AgAuAl2S4 (P2221)

AgAuAl2S4 was derived from AgGaS2 (I-42d) by making a 2 + 2 superlattice of Ag and Au (001) planes, then replacing Ga by Al.

We optimised the atoms and lattice with plane-wave PBEsol in VASP, keeping the symmetry. We then ran the hybrid HSE06 (VASP) on the result. For comparison we relaxed it with the machine-learned potential PET-OMat-S+D3(BJ).

Computing times, on virtual CPUs of a shared Intel Xeon server
Method | k-points | One run
PBEsol (VASP) | 5×5×3 | not given
r2SCAN (GPAW) | 5×5×3 | 13 min on 8 CPUs
TASK (GPAW) | 5×5×3 | 6.1 min on 6 CPUs
r2SCAN0 (VASP) | 3×3×1 | not given
HSE06 (VASP) | 3×3×2 | not given
PET-OMat-S+D3(BJ) | n/a | under 1 s on 1 CPU
One run is the wall time to compute the 16-atom cell from scratch, at fixed geometry with those k-points, plus any analysis of its bands, orbitals and charges, which differs between methods. Semilocal runs correct the energies, forces and stresses of HSE06 (VASP) for a coarse k-mesh, and a single run's time leaves them out.

A machine-learned potential finds that this structure, once disturbed, distorts and gains at least 20 meV per atom. The formation energy's elemental references include the S8 molecule. The HSE06 k-mesh is coarse, which can put its gap about 0.1 eV off.

The crystal is orthorhombic (P2221). Its primitive cell in extended XYZ format, in Å:
16
Lattice="5.5933 0 0 0 5.5792 0 0 0 10.526" pbc="T T T"
S 4.195 4.338 3.947
S 1.398 1.614 9.21
S 1.601 4.201 1.324
S 4.398 1.378 6.571
S 1.398 1.241 3.947
S 4.195 3.965 9.21
S 3.992 1.378 1.324
S 1.195 4.201 6.571
Al 2.797 0 2.67
Al 0 2.79 7.877
Al 2.797 2.79 0.018
Al 0 0 5.224
Au 0 2.79 2.528
Au 2.797 2.79 5.367
Ag 2.797 0 7.925
Ag 0 0 10.496

Method | Band gap (eV) | Formation energy (eV/atom) | Volume per atom (Å³) | Harmonic-mean electron mass (m_e)
PBEsol | 1.21 | −0.683 | 20.53 | 0.182
HSE06 | 2.40 | n/a | n/a | 0.217
PET-OMat-S+D3(BJ) | n/a | −0.741 | 20.67 | n/a

In PBEsol the gap is direct; the valence edge is mainly S p and Au d; the conduction edge is mainly S s and Au s. r2SCAN0 typically makes a semiconductor's gap 0.7 eV too wide. The hybrid r2SCAN0 in the program VASP disagrees on the band gap, giving 3.30 eV.

At 0 K, PET-OMat-S+D3(BJ) finds it unstable, with imaginary vibration at the zone centre (down to 30i cm⁻¹).